Relaxed structures: PbSn2Se3

A uniaxial stress strained PbSn2Se3 along [0001]. Positive strain is tensile. Indices refer to the conventional cell of the ordered crystal (P-3m1). On the cubic axes of the simpler crystal in which Sn and Pb aren't told apart, [0001] is of the type <111>. The atoms and the rest of the lattice relaxed, so that the only stress is the imposed one.

PbSn2Se3 (P-3m1), -1.5% uniaxial strain along [0001], relaxed in PBEsol (VASP):
{"group": "P-3m1", "cell": {"a": 4.26, "c": 10.252}, "sites": [["Pb", "1a", 0, 0, 0], ["Se", "1b", 0, 0, 0.5], ["Se", "2d", "1/3", "2/3", 0.1739], ["Sn", "2d", "1/3", "2/3", 0.6633]]}

PbSn2Se3 (P-3m1), -3% uniaxial strain along [0001], relaxed in PBEsol (VASP):
{"group": "P-3m1", "cell": {"a": 4.283, "c": 10.096}, "sites": [["Pb", "1a", 0, 0, 0], ["Se", "1b", 0, 0, 0.5], ["Se", "2d", "1/3", "2/3", 0.174], ["Sn", "2d", "1/3", "2/3", 0.6632]]}

PbSn2Se3 (P-3m1), -4.5% uniaxial strain along [0001], relaxed in PBEsol (VASP):
{"group": "P-3m1", "cell": {"a": 4.308, "c": 9.94}, "sites": [["Pb", "1a", 0, 0, 0], ["Se", "1b", 0, 0, 0.5], ["Se", "2d", "1/3", "2/3", 0.174], ["Sn", "2d", "1/3", "2/3", 0.6631]]}

PbSn2Se3 (P-3m1), -4.5% uniaxial strain along [0001], other dimensions held, relaxed in PBEsol (VASP):
{"group": "P-3m1", "cell": {"a": 4.237, "c": 9.94}, "sites": [["Pb", "1a", 0, 0, 0], ["Se", "1b", 0, 0, 0.5], ["Se", "2d", "1/3", "2/3", 0.1743], ["Sn", "2d", "1/3", "2/3", 0.663]]}
